Computed properties of Pb4SnS4Se (R-3m)

The starting structure is that of PbS (Fm-3m), with 1/5 of the Pb replaced by Sn and 1/5 of the S replaced by Se in one ordered arrangement.

How was it computed?
r2SCAN: meta-GGA DFT (our DFT code), gave the structure
HSE06: hybrid DFT (our DFT code), relaxed for itself
PBEsol: plane-wave DFT (our DFT code), relaxed for itself

Computing times, on virtual CPUs of a shared AMD EPYC server
Method | k-points | One run
r2SCAN (our DFT code) | 7×7×7 | 81 s on 1 CPU
PBEsol (our DFT code) | 7×7×7 | 65 s on 1 CPU
r2SCAN+rVV10+SOC (our DFT code) | 7×7×7 | 51 s on 4 CPUs
HISS (our DFT code) | 4×4×4 | 63 s on 2 CPUs
HSE06 (our DFT code) | 4×4×4 | 56 s on 2 CPUs
One run is the wall time to compute the 10-atom cell from scratch, at fixed geometry with those k-points, plus any analysis of its bands, orbitals and charges, which differs between methods. Semilocal runs correct the energies, forces and stresses of HISS (our DFT code) and HSE06 (our DFT code) for a coarse k-mesh, and a single run's time leaves them out.

Spin-orbit coupling is left out of the properties listed below, though the crystal holds Pb. The formation energy's elemental references include the S8 molecule. The HSE06 k-mesh is coarse, which can put its gap about 0.1 eV off.

What does the calculation predict?
Property | Method and value
Band gap (eV) | r2SCAN gives 0.40, HSE06 gives 0.56, PBEsol gives 0.00
Formation energy (eV/atom) | r2SCAN gives −0.628, HSE06 gives −0.528, PBEsol gives −0.536
Volume per atom (Å³) | r2SCAN gives 26.77, HSE06 gives 26.71, PBEsol gives 25.80
Bulk modulus (GPa) | PBEsol gives 58

In r2SCAN the conduction edge is mainly Pb p and Sn p. GAM in the program VASP disagrees on the volume per atom, giving 29.08 Å³.

What is known of its stability?
The polar vibrations of monochalcogenides of Ge, Sn or Pb are sensitive to the pseudopotential, the basis and, with a narrow gap or none, the k-mesh. Under one functional, two programs can differ on them by tens of cm⁻¹, and even on whether the cell is stable, so a difference between methods needn't come from the functional. At 0 K, r2SCAN finds it unstable, with imaginary vibration at the zone centre (down to 43i cm⁻¹), though PBEsol finds no imaginary vibration at the zone centre.

Where are the atoms?
The crystal is trigonal (R-3m). Its primitive cell in POSCAR format:
Pb4SnS4Se
1.0
-4.2307 0 0
-2.1154 -3.6639 0
2.1154 1.2213 17.2722
S Se Sn Pb
4 1 1 4
Direct
0.0978 0.0978 0.2935
0.6979 0.6979 0.0938
0.3021 0.3021 0.9062
0.9022 0.9022 0.7065
0.5 0.5 0.5
0 0 0
0.7977 0.7977 0.393
0.398 0.398 0.1939
0.602 0.602 0.8061
0.2023 0.2023 0.607